Hexagonal VRuN2 from first principles

VRuN2 was derived from TaRuN2 (P-6; itself made from TaN by substitution) by replacing Ta by V.

PBEsol: plane-wave DFT (VASP), gave the structure
MACE-MPA-0: machine-learned potential, relaxed for itself

Computing times, on virtual CPUs of a shared server
Method | k-points | One run
PBEsol (VASP) | 7×7×6 | 1.9 min on 2 CPUs
MACE-MPA-0 | n/a | under 1 s on 1 CPU
One run is the wall time to compute the 12-atom cell from scratch, at fixed geometry with those k-points, plus any analysis of its bands, orbitals and charges, which differs between methods.

A machine-learned potential finds that this structure, once disturbed, distorts and gains at least 23 meV per atom. The density of states is a broadened average over interpolated bands, and can be 20% or more from the value at the Fermi level itself.

The crystal is hexagonal (P-6). Its primitive cell in POSCAR format:
VRuN2
1.0
4.9671 0 0
-2.4836 4.3016 0
0 0 5.4003
N Ru V
6 3 3
Direct
0.3902 0.0067 0.7472
0.6165 0.6098 0.7472
0.9933 0.3835 0.7472
0.3902 0.0067 0.2528
0.6165 0.6098 0.2528
0.9933 0.3835 0.2528
0 0 0.7443
0.3333 0.6667 0
0 0 0.2557
0.6667 0.3333 0
0.3333 0.6667 0.5
0.6667 0.3333 0.5

At 0 K, MACE-MPA-0 finds it unstable, with imaginary vibration at the zone centre (down to 94i cm⁻¹).

Formation energy (eV/atom): PBEsol gives −0.393, MACE-MPA-0 gives −0.223
Volume per atom (Å³): PBEsol gives 9.62, MACE-MPA-0 gives 9.77
Density of states within 0.4 eV of E_F (states/eV per atom): PBEsol gives 0.76

It has no band gap in PBEsol, and the states at the Fermi level are mainly Ru d and V d.